Tetragonal Y2FeGa10 from first principles

The starting structure is that of La2NiGa10 (I4/mmm), with Ni replaced by Fe, and La replaced by Y.

Method
VASP relaxed the atoms and the lattice in PBE, with PBE PAW potentials (Fe_pv, Ga_d, Y_sv), a 520 eV cutoff, Gaussian smearing of 0.1 eV and 5×5×5 k-points along the computed cell's own vectors. The spins are collinear and spin–orbit coupling is left out, so no moment has an orbital part. An atom's moment is the part within a sphere round it, so the atoms' moments needn't add up to the cell's. In a test, such moments on V to Ni lay typically 0.2 to 0.4 μB from measured ordered moments. In a test, a search of spin orders like the one below ended with antiparallel spins for three in four known antiferromagnets, and with parallel ones for seven in eight ferromagnets.

Computing times, on virtual CPUs of a shared server
Method | k-points | Work | Runs | Total CPU time
PBE (VASP) | 5×5×5 | 1 cell of 26 atoms, relaxed | 11 | 31 h
A total includes any relaxation, mostly from another method's geometry, and further runs for band edges, spin states, other properties or references, whose cells and meshes can differ.

A machine-learned potential finds that the relaxed structure, once disturbed, distorts and gains about 9 meV per atom or more. The PBE formation energy is against the pure elements, each relaxed by the same method, and has no fitted corrections. In a test on known compounds, such values lay typically 0.05 eV per atom from measured enthalpies, and over 0.18 in one case of ten. It doesn't show whether the crystal is stable against other compounds.

Structure
The crystal is tetragonal (I4/mmm). Its 26-atom cell in extended XYZ format, in Å:
26
Lattice="4.2179 4.2179 0 -4.2179 4.2179 0 2.1089 -2.1089 13.9416" pbc="T T T"
Fe 2.109 2.109 0
Fe -2.109 2.109 0
Ga 0 2.109 6.971
Ga 2.109 4.218 6.971
Ga 0 2.109 1.3
Ga 2.109 4.218 1.3
Ga 2.109 4.218 12.641
Ga 0 2.109 12.641
Ga 2.109 2.109 10.976
Ga 0 4.218 2.966
Ga 2.109 2.109 8.536
Ga 0 4.218 5.406
Ga 4.218 2.109 6.971
Ga 2.109 0 6.971
Ga 0 6.327 1.3
Ga -2.109 4.218 1.3
Ga 2.109 0 12.641
Ga 4.218 2.109 12.641
Ga -2.109 2.109 10.976
Ga 0 0 2.966
Ga -2.109 2.109 8.536
Ga 0 0 5.406
Y 2.109 2.109 3.645
Y 0 4.218 10.297
Y -2.109 2.109 3.645
Y 0 0 10.297

Spin moments in μB, in the same order of atoms:
PBE: 0.90 −0.90 0.00 0.00 0.00 0.00 0.00 0.00 0.00 0.00 0.00 0.00 0.00 0.00 0.00 0.00 0.00 0.00 0.00 0.00 0.00 0.00 −0.02 −0.02 0.02 0.02

Results
Property | Method and value
Net spin moment of the 26-atom cell | PBE gives 0.00 μB
Formation energy | PBE gives −0.318 eV/atom
Volume | PBE gives 19.08 Å³ per atom

In PBE the state given has antiparallel spins that cancel, and no gap or one of under 0.1 eV. Its spins started with sizes of 3 μB on Fe. The cell was doubled to hold this order. The crystal was first relaxed from a start with parallel spins, and two other patterns of signs were then tried at that geometry. The lower lay 10 meV per atom of Fe below the first state, so it was relaxed in its turn and is the one given. The first had no atom with a moment of 0.1 μB or more, with a net moment of 0.00 μB for this cell. An order that wasn't tried may lie lower. The relaxation kept the symmetry of the atoms and their starting spins. Any distortions of under 0.02 Å were then averaged out.